Relaxed structures: ScAgZn6

The Sc and Ag atoms of ScAgZn6 were arranged in different patterns on the sites that they share. All patterns used one cell of 24 atoms with 6 of these sites, and the atoms and the lattice relaxed.

ScAgZn6 (Cmmm), P4/mmm order, relaxed in r2SCAN (VASP):
{"group": "Cmmm", "cell": {"a": 5.864, "b": 5.93, "c": 7.16}, "sites": [["Ag", "2d", 0, 0, 0.5], ["Sc", "2a", 0, 0, 0], ["Zn", "2b", 0, 0.5, 0], ["Zn", "2c", 0, 0.5, 0.5], ["Zn", "8m", 0.25, 0.25, 0.2597]]}

ScAgZn6 (Cmmm), P4/mmm order, relaxed in PBEsol (VASP):
{"group": "Cmmm", "cell": {"a": 5.83, "b": 5.875, "c": 7.116}, "sites": [["Ag", "2d", 0, 0, 0.5], ["Sc", "2a", 0, 0, 0], ["Zn", "2b", 0, 0.5, 0], ["Zn", "2c", 0, 0.5, 0.5], ["Zn", "8m", 0.25, 0.25, 0.2591]]}

ScAgZn6 (Cmmm), Cmmm order, relaxed in PBEsol (VASP):
{"group": "Cmmm", "cell": {"a": 5.669, "b": 16.519, "c": 7.906}, "sites": [["Ag", "2a", 0, 0, 0], ["Ag", "4j", 0, 0.3335, 0.5], ["Sc", "2d", 0, 0, 0.5], ["Sc", "4i", 0, 0.3229, 0], ["Zn", "2b", 0, 0.5, 0], ["Zn", "2c", 0, 0.5, 0.5], ["Zn", "4i", 0, 0.1598, 0], ["Zn", "4j", 0, 0.1657, 0.5], ["Zn", "8m", 0.25, 0.25, 0.2606], ["Zn", "16r", 0.2428, 0.4175, 0.2494]]}

ScAgZn6 (Amm2), relaxed in PBEsol (VASP):
{"group": "Amm2", "cell": {"a": 7.718, "b": 5.675, "c": 16.797}, "sites": [["Ag", "2a", 0, 0, 0.6645], ["Ag", "2b", 0.5, 0, 0.3389], ["Ag", "2b", 0.5, 0, 0.6638], ["Sc", "2a", 0, 0, 0.3312], ["Sc", "2a", 0, 0, 0.9942], ["Sc", "2b", 0.5, 0, 0.0069], ["Zn", "2a", 0, 0, 0.1654], ["Zn", "2a", 0, 0, 0.4976], ["Zn", "2a", 0, 0, 0.8291], ["Zn", "2b", 0.5, 0, 0.1729], ["Zn", "2b", 0.5, 0, 0.5008], ["Zn", "2b", 0.5, 0, 0.8341], ["Zn", "8f", 0.2465, 0.2482, 0.0851], ["Zn", "8f", 0.255, 0.2457, 0.9155], ["Zn", "8f", 0.2551, 0.2483, 0.7496]]}
